Computed properties of TiTaAg2 (P4/mmm)

This crystal was built from TiTaAl2 (P4/mmm; itself made from TiAl by substitution) by replacing Al by Ag.

Method
The geometry is from PBE (GPAW, 550 eV cutoff) under symmetry constraints. Values from the machine-learned potential PET-OMat-S follow a separate relaxation.

Computing times, on virtual CPUs of a shared server
Method | k-points | One run
PBE (GPAW) | 13×13×5 | 3.1 min on 2 CPUs
SCAN (VASP) | 13×13×5 | not given
PET-OMat-S | n/a | under 1 s on 1 CPU
One run is the wall time to compute the 4-atom cell from scratch, at fixed geometry with those k-points, plus any analysis of its bands, orbitals and charges, which differs between methods.

The plasma energy is the unscreened one, from the bands' slopes on the Fermi surface, which was sampled on a fine grid of its own, and not on the k-mesh. It is not the plasmon's energy, which is shifted by transitions between bands. Among metals that have been measured, Drude fits to optical data mostly come within 10% of such values for simple and noble metals. They are up to about 40% lower for transition metals and their compounds, and lower still for strongly correlated ones. The mean over directions is a root mean square, and can be far from the value in any one direction: here the values in the basal plane and along c differ by a factor of up to 1.6. Spin-orbit coupling can matter with Ta: in tests on metals with 5d elements, it lowered the plasma energy by 5% typically and 17% at most. Bulk TiTaAg2 was computed with parallel spins. At its relaxed geometry under PBE, the lower of two antiparallel starts ends within 15 meV per magnetic atom, so the true order is left open.

Properties
Formation energy (eV/atom): PBE gives 0.213, PET-OMat-S gives 0.221
Spin moment per atom (μB): PBE gives 0.19
Volume per atom (Å³): PBE gives 17.40, PET-OMat-S gives 17.40
Drude plasma energy (mean over directions), in eV: PBE gives 5.71

It has no band gap in PBE, and the states at the Fermi level are mainly Ti d and Ta d. All-electron PBEsol in the program FLEUR disagrees on the spin moment per atom, giving 0.00 μB.

Stability
At 0 K, PET-OMat-S finds no imaginary vibration in a supercell of 64 atoms. In PBE it is unstable against its elements.

Structure
data_TiTaAg2
_symmetry_space_group_name_H-M 'P4/mmm'
_symmetry_Int_Tables_number 123
_cell_length_a 2.855
_cell_length_b 2.855
_cell_length_c 8.54
_cell_angle_alpha 90
_cell_angle_beta 90
_cell_angle_gamma 90
loop_
_atom_site_label
_atom_site_fract_x
_atom_site_fract_y
_atom_site_fract_z
Ag1 0 0 0.2544
Ti1 0.5 0.5 0.5
Ta1 0.5 0.5 0